Relaxed structures from a DFT study of Be on B's site in BN (F-43m)

They can include metastable forms and reference structures, such as a clean host or a free molecule. Learned potentials proposed many of the starting structures, and made any amorphous part.

A periodic cell (64 B and 64 N atoms), relaxed in r2SCAN:
128
Lattice="-7.2194 0 7.2194 0 7.2194 7.2194 -7.2194 7.2194 0" pbc="T T T"
B 0 0 0.001
B -1.805 1.805 0.001
B -3.61 3.61 0.001
B -5.415 5.415 0.001
B -1.805 0 1.806
B -3.61 1.805 1.806
B 0 1.805 1.806
B -5.415 3.61 1.806
B -1.805 3.61 1.806
B -7.219 5.415 1.806
B -3.61 5.415 1.806
B -5.415 7.219 1.806
N -2.707 2.707 2.706
N -4.512 4.512 2.707
N -6.317 6.317 2.707
N -8.122 8.122 2.707
B -3.61 0 3.61
B -5.415 1.805 3.61
B -1.805 1.805 3.61
B -7.219 3.61 3.611
B -3.61 3.61 3.61
B 0 3.61 3.61
B -9.024 5.415 3.61
B -5.415 5.415 3.61
B -1.805 5.415 3.61
B -7.219 7.219 3.61
B -3.61 7.219 3.61
B -5.415 9.024 3.61
N -4.512 2.707 4.511
N -6.317 4.512 4.511
N -2.707 4.512 4.511
N -8.122 6.317 4.511
N -4.512 6.317 4.511
N -9.927 8.122 4.511
N -6.317 8.122 4.511
N -8.122 9.927 4.511
B -5.415 0 5.415
B -7.219 1.805 5.415
B -3.61 1.805 5.415
B -9.024 3.61 5.415
B -5.415 3.61 5.415
B -1.805 3.61 5.415
B -10.829 5.415 5.415
B -7.219 5.415 5.415
B -3.61 5.415 5.415
B 0 5.415 5.415
B -9.024 7.219 5.415
B -5.415 7.219 5.415
B -1.805 7.219 5.415
B -7.219 9.024 5.415
B -3.61 9.024 5.415
B -5.415 10.829 5.415
N -6.317 2.707 6.316
N -8.122 4.512 6.316
N -4.512 4.512 6.316
N -9.927 6.317 6.316
N -6.317 6.317 6.316
N -2.707 6.317 6.316
N -11.731 8.122 6.316
N -8.122 8.122 6.316
N -4.512 8.122 6.316
N -9.927 9.927 6.316
N -6.317 9.927 6.316
N -8.122 11.731 6.316
B -5.415 1.805 7.22
B -7.219 3.61 7.22
B -3.61 3.61 7.22
B -9.024 5.415 7.22
B -5.415 5.415 7.22
B -1.805 5.415 7.22
B -10.829 7.219 7.22
B -7.219 7.219 7.22
B -3.61 7.219 7.22
B -9.024 9.024 7.22
B -5.415 9.024 7.22
B -7.219 10.829 7.22
N -8.122 2.707 8.121
N -9.927 4.512 8.121
N -6.317 4.512 8.121
N -11.731 6.317 8.121
N -8.122 6.317 8.121
N -4.512 6.317 8.121
N -13.536 8.122 8.121
N -9.927 8.122 8.121
N -6.317 8.122 8.121
N -2.707 8.122 8.121
N -11.731 9.927 8.121
N -8.122 9.927 8.121
N -4.512 9.927 8.121
N -9.927 11.731 8.121
N -6.317 11.731 8.121
N -8.122 13.536 8.121
B -5.415 3.61 9.025
B -7.219 5.415 9.025
B -3.61 5.415 9.025
B -9.024 7.219 9.025
B -5.415 7.219 9.025
B -10.829 9.024 9.025
B -7.219 9.024 9.025
B -9.024 10.829 9.025
N -8.122 4.512 9.926
N -9.927 6.317 9.926
N -6.317 6.317 9.926
N -11.731 8.122 9.926
N -8.122 8.122 9.926
N -4.512 8.122 9.926
N -13.536 9.927 9.926
N -9.927 9.927 9.926
N -6.317 9.927 9.926
N -11.731 11.731 9.926
N -8.122 11.731 9.926
N -9.927 13.536 9.926
B -5.415 5.415 10.83
B -7.219 7.219 10.83
B -9.024 9.024 10.83
B -10.829 10.829 10.83
N -8.122 6.317 11.731
N -9.927 8.122 11.731
N -6.317 8.122 11.731
N -11.731 9.927 11.731
N -8.122 9.927 11.731
N -13.536 11.731 11.731
N -9.927 11.732 11.731
N -11.731 13.536 11.731
N -8.122 8.122 13.536
N -9.927 9.927 13.536
N -11.731 11.731 13.536
N -13.536 13.536 13.536

A periodic cell (63 B, 1 Be and 64 N atoms, charge -1), relaxed in r2SCAN with forces of up to 0.13 eV/Å left:
128
Lattice="-7.2194 0 7.2194 0 7.2194 7.2194 -7.2194 7.2194 0" pbc="T T T"
Be -7.22 7.218 0.003
N -2.706 2.706 2.705
N -4.513 4.512 2.705
N -6.32 6.319 2.706
N -8.119 8.119 2.705
B -3.609 3.609 3.61
B -5.419 5.418 3.607
B -7.219 7.22 3.605
B -9.02 9.019 3.607
N -4.514 2.706 4.511
N -6.318 4.512 4.512
N -2.706 4.512 4.512
N -8.122 6.316 4.511
N -4.513 6.318 4.511
N -9.927 8.121 4.512
N -6.316 8.123 4.512
N -8.12 9.925 4.511
B -5.418 3.606 5.419
B -7.22 5.413 5.415
B -3.607 5.418 5.417
B -9.025 7.218 5.414
B -5.414 7.22 5.415
B -10.832 9.021 5.419
B -7.218 9.024 5.415
B -9.019 10.831 5.418
N -6.318 2.706 6.318
N -8.122 4.512 6.316
N -4.512 4.513 6.317
N -9.926 6.317 6.316
N -6.317 6.317 6.316
N -2.708 6.318 6.317
N -11.732 8.121 6.318
N -8.122 8.121 6.317
N -4.512 8.122 6.315
N -9.925 9.926 6.317
N -6.316 9.926 6.316
N -8.119 11.731 6.317
B -7.22 3.603 7.22
B -9.025 5.414 7.219
B -5.413 5.413 7.221
B -10.835 7.219 7.22
B -7.219 7.219 7.22
B -3.604 7.219 7.22
B -12.637 9.021 7.24
B -9.025 9.025 7.221
B -5.414 9.024 7.219
B -10.829 10.828 7.225
B -7.22 10.833 7.22
B -9.023 12.635 7.237
N -8.119 2.705 8.119
N -9.925 4.511 8.12
N -6.316 4.511 8.121
N -11.73 6.316 8.119
N -8.121 6.317 8.12
N -4.512 6.316 8.121
N -9.926 8.121 8.121
N -6.317 8.12 8.121
N -2.707 8.12 8.119
N -11.722 9.935 8.124
N -8.123 9.926 8.122
N -4.512 9.926 8.12
N -9.936 11.722 8.123
N -6.319 11.73 8.118
N -13.487 8.168 8.171
N -8.172 13.485 8.17
B -9.019 3.605 9.02
B -10.831 5.416 9.021
B -7.218 5.413 9.025
B -12.634 7.236 9.023
B -9.025 7.22 9.026
B -5.413 7.217 9.026
B -14.418 9.02 9.022
B -10.828 9.026 9.028
B -7.22 9.025 9.026
B -3.607 9.02 9.021
B -12.632 10.829 9.028
B -9.026 10.83 9.027
B -5.418 10.831 9.02
B -10.829 12.631 9.027
B -7.238 12.636 9.022
B -9.021 14.419 9.022
N -8.121 4.512 9.926
N -9.927 6.317 9.924
N -6.317 6.316 9.926
N -11.722 8.123 9.936
N -8.122 8.122 9.926
N -4.512 8.12 9.926
N -13.535 9.936 9.936
N -9.927 9.928 9.927
N -6.317 9.926 9.925
N -11.731 11.73 9.927
N -8.123 11.722 9.936
N -9.935 13.534 9.935
B -9.021 5.418 10.832
B -10.828 7.224 10.83
B -7.22 7.219 10.836
B -12.631 9.026 10.829
B -9.026 9.026 10.83
B -5.419 9.02 10.833
B -14.433 10.829 10.829
B -10.829 10.828 10.831
B -7.224 10.829 10.829
B -12.632 12.632 10.831
B -9.027 12.631 10.83
B -10.829 14.432 10.83
N -8.121 6.318 11.73
N -9.936 8.124 11.722
N -6.318 8.119 11.731
N -11.732 9.927 11.73
N -8.123 9.936 11.721
N -13.535 11.722 11.721
N -9.927 11.73 11.731
N -11.723 13.535 11.723
B -9.021 7.238 12.637
B -10.829 9.027 12.632
B -7.239 9.02 12.638
B -12.632 10.829 12.633
B -9.026 10.827 12.633
B -14.42 12.637 12.637
B -10.829 12.631 12.632
B -12.637 14.42 12.639
N -8.171 8.169 13.487
N -9.937 9.936 13.534
N -11.722 11.722 13.533
N -13.488 13.486 13.487
B -9.021 9.021 14.42
B -10.829 10.829 14.433
B -12.637 12.636 14.421

A periodic cell (63 B, 1 Be and 64 N atoms, charge +1), relaxed in r2SCAN with forces of up to 0.12 eV/Å left:
128
Lattice="-7.2194 0 7.2194 0 7.2194 7.2194 -7.2194 7.2194 0" pbc="T T T"
N -2.71 2.707 2.71
N -4.515 4.512 2.71
N -6.319 6.317 2.715
N -8.123 8.121 2.714
B -1.807 1.804 3.605
B -3.613 3.609 3.605
B -5.418 5.415 3.607
B -7.222 7.219 3.605
N -4.516 2.706 4.516
N -6.319 4.511 4.516
N -2.709 4.513 4.516
N -8.125 6.316 4.517
N -4.513 6.317 4.516
N -9.931 8.122 4.516
N -6.318 8.123 4.516
N -8.125 9.927 4.515
B -3.615 1.802 5.411
B -5.42 3.607 5.412
B -1.805 3.612 5.411
B -7.222 5.413 5.413
B -3.61 5.417 5.412
B -9.028 7.22 5.412
B -5.416 7.219 5.412
B -7.221 9.026 5.412
N -6.321 2.706 6.322
N -8.125 4.512 6.32
N -4.514 4.511 6.32
N -9.929 6.316 6.319
N -6.319 6.317 6.319
N -2.707 6.319 6.321
N -11.735 8.12 6.321
N -8.124 8.122 6.319
N -4.514 8.122 6.319
N -9.929 9.927 6.319
N -6.319 9.927 6.319
N -8.123 11.734 6.32
B -5.424 1.798 7.215
B -7.223 3.605 7.216
B -3.612 3.609 7.209
B -9.028 5.413 7.217
B -5.417 5.414 7.217
B -1.801 5.42 7.217
B -10.835 7.218 7.216
B -7.222 7.219 7.216
B -3.607 7.22 7.216
B -9.027 9.024 7.216
B -5.416 9.025 7.216
B -7.221 10.834 7.216
N -8.121 2.707 8.125
N -9.929 4.512 8.126
N -6.319 4.511 8.124
N -11.733 6.319 8.125
N -8.124 6.317 8.124
N -4.515 6.316 8.124
N -9.928 8.122 8.124
N -6.319 8.121 8.123
N -2.709 8.12 8.125
N -11.726 9.934 8.13
N -8.124 9.926 8.124
N -4.515 9.926 8.125
N -9.937 11.724 8.13
N -6.322 11.73 8.125
N -13.486 8.173 8.187
N -8.175 13.486 8.187
B -9.025 3.607 9.018
B -5.417 3.61 9.021
B -10.834 5.416 9.019
B -7.222 5.413 9.022
B -3.612 5.416 9.02
B -12.636 7.228 9.019
B -9.027 7.218 9.021
B -5.417 7.219 9.021
B -14.431 9.024 9.02
B -10.831 9.023 9.021
B -7.221 9.024 9.021
B -3.61 9.022 9.019
B -9.026 10.828 9.02
B -5.419 10.83 9.019
B -7.233 12.634 9.019
B -9.027 14.428 9.02
N -8.124 4.512 9.929
N -9.928 6.316 9.93
N -6.319 6.316 9.928
N -11.723 8.125 9.942
N -8.124 8.122 9.927
N -4.516 8.121 9.929
N -13.535 9.937 9.941
N -9.929 9.928 9.93
N -6.32 9.926 9.929
N -11.733 11.732 9.93
N -8.127 11.721 9.941
N -9.94 13.533 9.943
B -7.22 3.61 10.826
B -9.024 5.416 10.826
B -5.416 5.414 10.824
B -10.831 7.219 10.826
B -7.223 7.219 10.826
B -3.613 7.219 10.826
B -12.634 9.026 10.827
B -9.028 9.024 10.824
B -5.42 9.022 10.825
B -10.832 10.829 10.825
B -7.223 10.828 10.826
B -9.028 12.632 10.827
N -8.122 6.318 11.735
N -9.936 8.123 11.726
N -6.322 8.119 11.733
N -11.732 9.928 11.736
N -8.125 9.934 11.726
N -13.539 11.724 11.726
N -9.931 11.731 11.736
N -11.728 13.535 11.726
B -9.024 7.236 12.626
B -10.83 9.026 12.631
B -7.24 9.021 12.626
B -12.635 10.83 12.63
B -9.028 10.828 12.629
B -14.424 12.636 12.626
B -10.833 12.633 12.63
B -12.639 14.423 12.626
N -8.171 8.17 13.497
N -9.938 9.937 13.54
N -11.726 11.723 13.54
N -13.493 13.489 13.497
Be -7.223 7.217 14.416
B -9.026 9.024 14.417
B -10.832 10.829 14.432
B -12.638 12.634 14.418

A periodic cell (63 B, 1 Be and 64 N atoms, net moment 1 μB), relaxed in r2SCAN:
128
Lattice="-7.2194 0 7.2194 0 7.2194 7.2194 -7.2194 7.2194 0" pbc="T T T"
B -3.605 1.803 1.803
B -5.415 3.613 1.803
N -2.704 2.707 2.71
N -4.511 4.513 2.71
N -6.316 6.319 2.713
N -8.119 8.121 2.713
B -5.416 1.803 3.611
B -7.22 3.61 3.611
B -3.608 3.61 3.609
B -9.024 5.414 3.611
B -5.415 5.416 3.609
B -10.828 7.217 3.61
B -7.217 7.221 3.607
B -9.021 9.022 3.609
N -4.511 2.707 4.515
N -6.315 4.512 4.516
N -2.705 4.513 4.515
N -8.12 6.317 4.516
N -4.51 6.318 4.515
N -9.926 8.123 4.516
N -6.314 8.124 4.516
N -8.12 9.927 4.515
B -9.024 3.609 5.414
B -5.416 3.607 5.416
B -10.828 5.413 5.414
B -7.218 5.414 5.415
B -3.605 5.417 5.415
B -9.024 7.219 5.415
B -5.412 7.22 5.416
B -10.831 9.022 5.416
B -7.217 9.026 5.416
B -9.019 10.832 5.416
N -6.316 2.707 6.321
N -8.12 4.513 6.319
N -4.511 4.513 6.319
N -9.925 6.318 6.319
N -6.315 6.317 6.32
N -2.705 6.319 6.32
N -11.731 8.121 6.321
N -8.12 8.122 6.32
N -4.51 8.123 6.319
N -9.925 9.927 6.32
N -6.315 9.927 6.319
N -8.119 11.732 6.32
B -10.827 3.611 7.216
B -7.218 3.605 7.22
B -3.608 3.61 7.216
B -9.024 5.414 7.22
B -5.413 5.414 7.221
B -10.832 7.22 7.22
B -7.217 7.22 7.221
B -3.603 7.22 7.22
B -12.637 9.019 7.226
B -9.023 9.025 7.221
B -5.412 9.026 7.22
B -7.217 10.835 7.22
B -9.018 12.639 7.226
N -8.118 2.708 8.124
N -9.924 4.513 8.124
N -6.315 4.512 8.124
N -11.729 6.319 8.124
N -8.12 6.318 8.123
N -4.51 6.317 8.124
N -9.925 8.123 8.124
N -6.315 8.122 8.125
N -2.705 8.121 8.124
N -11.721 9.935 8.128
N -8.12 9.927 8.124
N -4.511 9.927 8.124
N -9.933 11.724 8.127
N -6.317 11.732 8.124
N -13.485 8.171 8.182
N -8.169 13.487 8.181
B -9.02 3.607 9.021
B -10.83 5.416 9.022
B -7.217 5.414 9.025
B -12.633 7.232 9.023
B -9.023 7.22 9.026
B -5.412 7.219 9.026
B -14.425 9.023 9.022
B -10.827 9.025 9.026
B -7.218 9.026 9.025
B -12.632 10.829 9.026
B -9.023 10.83 9.025
B -10.828 12.634 9.025
B -7.231 12.636 9.023
B -9.021 14.426 9.022
N -8.12 4.513 9.928
N -9.924 6.317 9.928
N -6.315 6.317 9.928
N -11.719 8.125 9.941
N -8.12 8.123 9.928
N -4.511 8.122 9.929
N -13.533 9.937 9.94
N -9.924 9.928 9.93
N -6.315 9.927 9.929
N -11.729 11.731 9.93
N -8.121 11.722 9.94
N -9.935 13.535 9.94
B -9.02 5.417 10.83
B -10.826 7.221 10.83
B -7.218 7.22 10.833
B -12.63 9.027 10.83
B -9.024 9.026 10.829
B -14.435 10.83 10.829
B -10.827 10.829 10.83
B -12.631 12.633 10.829
N -8.119 6.318 11.733
N -9.933 8.123 11.726
N -6.317 8.121 11.734
N -11.729 9.928 11.735
N -8.121 9.935 11.725
N -13.534 11.723 11.724
N -9.925 11.731 11.735
N -11.722 13.536 11.726
B -9.02 7.237 12.632
B -10.827 9.027 12.633
B -7.236 9.022 12.633
B -12.631 10.831 12.633
B -14.42 12.636 12.632
B -12.635 14.422 12.634
N -8.167 8.169 13.494
N -9.934 9.936 13.539
N -11.721 11.724 13.539
N -13.488 13.489 13.493
Be -7.218 7.219 14.425
B -9.02 9.023 14.421
B -12.634 12.637 14.422

A periodic cell (139 B, 1 Be and 140 N atoms, charge -1), relaxed in r2SCAN:
280
Lattice="0 -10.829 -7.2194 10.829 7.2194 0 7.2194 0 10.829" pbc="T T T"
N 0.952 -9.878 -6.268
N 2.721 -8.109 -6.313
N 9.877 -4.562 -6.268
B 3.611 -9.021 -5.41
B 1.809 -7.218 -5.411
B 5.415 -7.22 -5.412
B 7.219 -5.418 -5.411
B 9.028 -3.629 -5.418
B 10.849 -1.808 -5.418
N 2.72 -9.924 -4.498
N 0.905 -8.108 -4.499
N 4.516 -8.12 -4.507
N 2.712 -6.313 -4.51
N 6.315 -6.32 -4.508
N 4.515 -4.512 -4.513
N 8.109 -4.516 -4.499
N 6.319 -2.708 -4.514
N 9.929 -2.709 -4.511
B 1.808 -9.02 -3.608
B 3.611 -7.218 -3.608
B 7.218 -7.221 -3.606
B 1.807 -5.414 -3.61
B 5.415 -5.415 -3.609
B 9.021 -5.418 -3.607
B 3.613 -3.611 -3.612
B 7.218 -3.613 -3.608
B 10.829 -3.61 -3.615
B 5.418 -1.807 -3.613
B 9.029 -1.809 -3.616
B 10.832 0.003 -3.608
N 2.709 -8.117 -2.704
N 6.317 -8.123 -2.704
N 4.513 -6.316 -2.706
N 8.119 -6.32 -2.702
N 2.711 -4.514 -2.71
N 6.315 -4.513 -2.705
N 9.925 -4.513 -2.705
N 4.517 -2.71 -2.711
N 8.122 -2.707 -2.707
N 11.731 -2.705 -2.707
N 6.319 -0.904 -2.708
N 9.927 -0.901 -2.707
N 8.123 0.902 -2.708
N 11.732 0.907 -2.704
B 3.609 -9.022 -1.804
B 5.414 -7.218 -1.804
B 3.61 -5.414 -1.806
B 7.218 -5.415 -1.804
B 10.827 -5.415 -1.805
B 1.808 -3.611 -1.809
B 5.415 -3.611 -1.805
B 9.024 -3.61 -1.806
B 12.632 -3.608 -1.807
B 3.613 -1.808 -1.808
B 7.221 -1.806 -1.806
B 10.829 -1.804 -1.807
B 5.415 -0.001 -1.805
B 9.026 0 -1.806
B 12.634 0.003 -1.805
B 7.221 1.805 -1.804
B 10.83 1.809 -1.804
N 0.951 -0.952 -0.952
N 4.509 -8.117 -0.905
N 8.121 -8.123 -0.9
N 2.706 -6.314 -0.902
N 6.316 -6.315 -0.904
N 9.925 -6.318 -0.9
N 4.514 -4.514 -0.903
N 8.122 -4.512 -0.902
N 11.73 -4.512 -0.902
N 2.72 -2.72 -0.906
N 6.317 -2.707 -0.902
N 9.927 -2.707 -0.902
N 13.532 -2.705 -0.905
N 4.514 -0.904 -0.904
N 8.122 -0.902 -0.902
N 11.73 -0.9 -0.903
N 6.318 0.901 -0.902
N 9.927 0.904 -0.902
N 8.122 2.706 -0.902
N 11.732 2.708 -0.903
N 9.928 4.511 -0.901
B 5.411 -9.02 -0.001
B 3.607 -7.216 -0.001
B 7.216 -7.218 -0.001
B 5.414 -5.414 -0.001
B 9.023 -5.416 0.002
B 12.633 -5.414 0.002
B 3.611 -3.611 -0.003
B 7.219 -3.61 0
B 10.829 -3.609 0
B 14.436 -3.605 -0.002
B 1.801 -1.802 -0.02
B 5.413 -1.805 0
B 9.025 -1.805 0
B 12.632 -1.803 -0.002
Be 0 0 0
B 3.604 -0.001 0.001
B 7.22 0 0.001
B 10.828 0.002 -0.001
B 5.412 1.803 0.002
B 9.024 1.807 0.001
B 12.632 1.809 -0.001
B 7.216 3.606 0.004
B 10.828 3.617 0
B 9.027 5.417 0.019
N 6.313 -8.109 0.89
N 4.508 -6.312 0.899
N 8.122 -6.317 0.903
N 11.731 -6.318 0.904
N 2.706 -4.51 0.902
N 6.317 -4.511 0.902
N 9.927 -4.512 0.903
N 13.535 -4.511 0.902
N 4.513 -2.708 0.903
N 8.122 -2.707 0.903
N 11.731 -2.706 0.903
N 15.327 -2.703 0.889
N 2.708 -0.901 0.901
N 6.318 -0.903 0.903
N 9.926 -0.901 0.903
N 13.531 -0.898 0.899
N 4.513 0.902 0.905
N 8.121 0.902 0.904
N 11.729 0.905 0.902
N 6.313 2.702 0.905
N 9.924 2.707 0.904
N 8.108 4.498 0.906
N 11.729 4.512 0.901
B 7.2 -9.027 1.808
B 5.41 -7.216 1.801
B 9.02 -7.226 1.81
B 3.607 -5.411 1.803
B 7.219 -5.416 1.805
B 10.829 -5.416 1.807
B 5.414 -3.608 1.804
B 9.024 -3.61 1.806
B 12.636 -3.609 1.805
B 16.246 -3.59 1.808
B 3.604 -1.8 1.8
B 7.219 -1.805 1.805
B 10.829 -1.804 1.805
B 14.436 -1.8 1.801
B 1.802 0.019 1.802
B 5.412 0 1.806
B 9.024 0 1.806
B 12.631 0.003 1.803
B 7.217 1.803 1.807
B 10.827 1.808 1.805
B 9.02 3.608 1.809
B 12.628 3.617 1.801
B 10.809 5.417 1.802
N 6.267 -9.877 2.658
N 8.12 -8.121 2.71
N 6.315 -6.315 2.705
N 9.928 -6.317 2.708
N 4.511 -4.51 2.706
N 8.122 -4.512 2.707
N 11.732 -4.511 2.707
N 15.34 -4.51 2.709
N 6.317 -2.707 2.707
N 9.928 -2.707 2.707
N 13.535 -2.705 2.705
N 4.512 -0.902 2.709
N 8.122 -0.903 2.708
N 11.731 -0.901 2.707
N 15.327 -0.888 2.703
N 6.316 0.901 2.71
N 9.925 0.902 2.708
N 13.531 0.907 2.706
N 8.118 2.702 2.712
N 11.729 2.708 2.708
N 9.922 4.498 2.722
N 13.534 4.515 2.706
N 11.729 6.319 2.708
B 9.021 -9.028 3.63
B 7.219 -7.225 3.61
B 10.832 -7.218 3.614
B 5.414 -5.415 3.608
B 9.025 -5.417 3.61
B 12.638 -5.414 3.611
B 7.22 -3.609 3.61
B 10.831 -3.611 3.609
B 14.445 -3.61 3.609
B 5.414 -1.803 3.61
B 9.025 -1.805 3.61
B 12.636 -1.805 3.608
B 16.246 -1.808 3.59
B 3.612 0.004 3.614
B 7.218 0 3.612
B 10.829 0 3.61
B 14.437 0.003 3.606
B 5.415 1.805 3.613
B 9.022 1.803 3.613
B 12.632 1.808 3.609
B 10.825 3.607 3.614
B 14.436 3.613 3.608
B 12.628 5.419 3.605
N 8.124 -6.316 4.512
N 11.736 -6.314 4.513
N 6.317 -4.512 4.51
N 9.929 -4.513 4.511
N 13.537 -4.513 4.513
N 4.511 -2.706 4.512
N 8.123 -2.707 4.512
N 11.733 -2.708 4.51
N 15.341 -2.71 4.509
N 6.318 -0.902 4.514
N 9.927 -0.903 4.512
N 13.537 -0.902 4.51
N 17.148 -0.902 4.509
N 4.515 0.904 4.517
N 8.121 0.9 4.514
N 11.731 0.902 4.512
N 15.341 0.904 4.511
N 9.925 2.702 4.517
N 13.535 2.709 4.512
N 11.73 4.511 4.515
N 13.535 6.318 4.513
B 7.221 -5.417 5.412
B 10.832 -5.414 5.415
B 5.415 -3.608 5.414
B 9.026 -3.612 5.413
B 12.638 -3.611 5.413
B 7.22 -1.805 5.417
B 10.832 -1.807 5.412
B 14.446 -1.809 5.409
B 5.415 0.001 5.419
B 9.024 -0.002 5.417
B 12.636 -0.001 5.413
B 16.249 -0.005 5.409
B 7.219 1.803 5.419
B 10.828 1.802 5.417
B 14.44 1.806 5.413
B 9.022 3.607 5.418
B 12.633 3.611 5.416
B 14.438 5.417 5.415
N 8.124 -4.516 6.312
N 6.317 -2.708 6.316
N 9.931 -2.71 6.312
N 8.124 -0.905 6.316
N 11.736 -0.904 6.313
N 15.343 -0.903 6.315
N 6.316 0.903 6.318
N 9.927 0.9 6.318
N 13.539 0.902 6.316
N 17.147 0.903 6.316
N 11.731 2.706 6.319
N 15.342 2.709 6.317
N 13.536 4.513 6.319
N 15.34 6.318 6.317
B 7.223 -3.612 7.216
B 9.028 -1.809 7.217
B 7.219 -0.001 7.226
B 10.832 -0.004 7.218
B 14.442 -0.002 7.217
B 9.02 1.799 7.227
B 12.635 1.803 7.221
B 16.246 1.805 7.219
B 10.827 3.607 7.222
B 14.441 3.612 7.222
B 16.248 5.419 7.225
N 8.126 -2.721 8.108
N 6.319 -0.901 8.122
N 9.941 -0.907 8.108
N 8.119 0.899 8.121
N 11.734 0.902 8.122
N 9.926 2.705 8.124
N 13.537 2.707 8.123
N 17.147 2.707 8.121
N 15.343 4.514 8.124
B 7.239 -1.802 9.027
B 9.022 -0.02 9.028
B 10.824 1.799 9.03
B 12.635 3.609 9.027
B 16.248 3.615 9.028
B 14.444 5.419 9.029
N 9.928 0.899 9.929
N 11.732 2.706 9.928
N 13.537 4.512 9.927
